Relaxed structures: In2GeSiO7

In In2GeSiO7, one Ge atom in 4 was replaced by Al, Sn or Sb. All runs used one cell of 44 atoms, in which the atoms and the lattice relaxed.

In2GeSiO7 (Cm), relaxed in PBEsol:
{"group": "Cm", "cell": {"a": 6.59, "b": 8.767, "c": 4.846, "beta": 101.97}, "sites": [["Ge", "2a", 0.2379, 0, 0.4054], ["In", "4b", 0.0035, 0.3069, 0.9998], ["O", "2a", 0.0852, 0.5, 0.3041], ["O", "2a", 0.3852, 0, 0.7507], ["O", "2a", 0.4824, 0.5, 0.4586], ["O", "4b", 0.2455, 0.171, 0.2168], ["O", "4b", 0.2679, 0.346, 0.7805], ["Si", "2a", 0.2756, 0.5, 0.587]]}

Al substituting for Ge in In2GeSiO7 (Cm), 1 in 4, spin-polarized, relaxed in PBEsol:
44
Lattice="-4.2911 4.4187 4.7702 -4.2911 -4.4187 4.7702 4.4445 0 9.5419" pbc="T T T"
O -0.399 0 2.381
Si -1.972 0 2.805
O 1.675 0 3.597
O -2.302 -1.348 3.671
O -2.302 1.348 3.671
In -4.254 -1.704 4.747
In -4.254 1.704 4.747
O -2.925 -2.889 5.739
O -2.925 2.889 5.739
O 0.312 -1.51 5.834
O 0.312 1.51 5.834
O 2.463 0 6.226
O -4.119 0 6.254
Ge 0.055 0 6.713
O -1.68 0 6.947
Si -3.151 0 7.607
Si 3.438 0 7.568
O -5.777 0 8.342
O 0.659 0 8.358
O -3.365 -1.348 8.543
O -3.365 1.348 8.543
In -5.343 -1.721 9.531
In 1.22 -1.688 9.53
In -5.343 1.721 9.531
In 1.22 1.688 9.53
In -2.072 -2.719 9.578
In -2.072 2.719 9.578
O -0.688 -1.474 10.584
O -0.688 1.474 10.584
O 1.676 0 10.905
O -5.233 0 11.09
Al -7.259 0 11.38
Ge -1.023 0 11.484
O -2.752 0 11.693
Si -4.208 0 12.388
O -0.316 0 13.08
O -1.134 -3.058 13.231
O -1.134 3.058 13.231
O -4.422 -1.352 13.304
O -4.422 1.352 13.304
O -1.731 -1.498 15.299
O -1.731 1.498 15.299
Ge -1.907 0 16.22
O -3.655 0 16.506

Sn substituting for Ge in In2GeSiO7 (Cm), 1 in 4, relaxed in PBEsol:
44
Lattice="-4.2839 4.4054 4.7843 -4.2839 -4.4054 4.7843 4.5315 0 9.6576" pbc="T T T"
O -0.624 0 2.016
Si -2.066 0 2.717
O -2.305 -1.344 3.635
O -2.305 1.344 3.635
O 1.686 0 3.837
O -2.814 -2.702 5.781
O -2.814 2.702 5.781
O 0.365 -1.521 5.908
O 0.365 1.521 5.908
O -4.092 0 6.296
O 2.513 0 6.374
Ge 0.132 0 6.787
O -1.614 0 6.985
Si -3.088 0 7.623
Si 3.498 0 7.699
O -5.797 0 8.413
O 0.704 0 8.448
O -3.306 -1.36 8.556
O -3.306 1.36 8.556
In -5.251 -1.774 9.501
In -5.251 1.774 9.501
In 1.278 -1.7 9.626
In 1.278 1.7 9.626
In -1.994 -2.71 9.698
In -1.994 2.71 9.698
O -0.628 -1.517 10.689
O -0.628 1.517 10.689
O -5.092 0 11.13
O 1.425 0 11.079
Sn -7.24 0 11.503
Ge -0.844 0 11.565
O -2.608 0 11.762
Si -4.064 0 12.453
O -0.303 0 13.238
O -1.051 -3.053 13.396
O -4.316 -1.344 13.377
O -4.316 1.344 13.377
O -1.051 3.053 13.396
In 0.261 -1.675 14.411
In 0.261 1.675 14.411
O -1.648 -1.495 15.459
O -1.648 1.495 15.459
Ge -1.831 0 16.388
O -3.576 0 16.677

Sb substituting for Ge in In2GeSiO7 (Cm), 1 in 4, relaxed in PBEsol:
44
Lattice="-4.3096 4.4194 4.7837 -4.3096 -4.4194 4.7837 4.5604 0 9.6585" pbc="T T T"
O -0.585 0 2.081
Si -2.076 0 2.729
O -2.32 -1.345 3.645
O -2.32 1.345 3.645
O 1.691 0 3.831
O -2.848 -2.758 5.762
O -2.848 2.758 5.762
O 0.372 -1.525 5.899
O 0.372 1.525 5.899
O -4.097 0 6.276
O 2.539 0 6.366
Ge 0.13 0 6.781
O -1.619 0 6.953
Si -3.091 0 7.603
Si 3.514 0 7.703
O -5.821 0 8.407
O 0.699 0 8.447
O -3.306 -1.363 8.537
O -3.306 1.363 8.537
In -5.262 -1.788 9.469
In -5.262 1.788 9.469
In 1.287 -1.696 9.633
In 1.287 1.696 9.633
In -1.998 -2.701 9.716
In -1.998 2.701 9.716
O -0.623 -1.507 10.702
O -0.623 1.507 10.702
O 1.504 0 11.06
O -5.147 0 11.157
Sb -7.274 0 11.514
Ge -0.896 0 11.571
O -2.657 0 11.751
Si -4.096 0 12.481
O -0.305 0 13.222
O -1.065 -3.065 13.398
O -4.346 -1.346 13.397
O -4.346 1.346 13.397
O -1.065 3.065 13.398
In 0.244 -1.673 14.404
In 0.244 1.673 14.404
O -1.664 -1.494 15.46
O -1.664 1.494 15.46
Ge -1.864 0 16.392
O -3.603 0 16.696
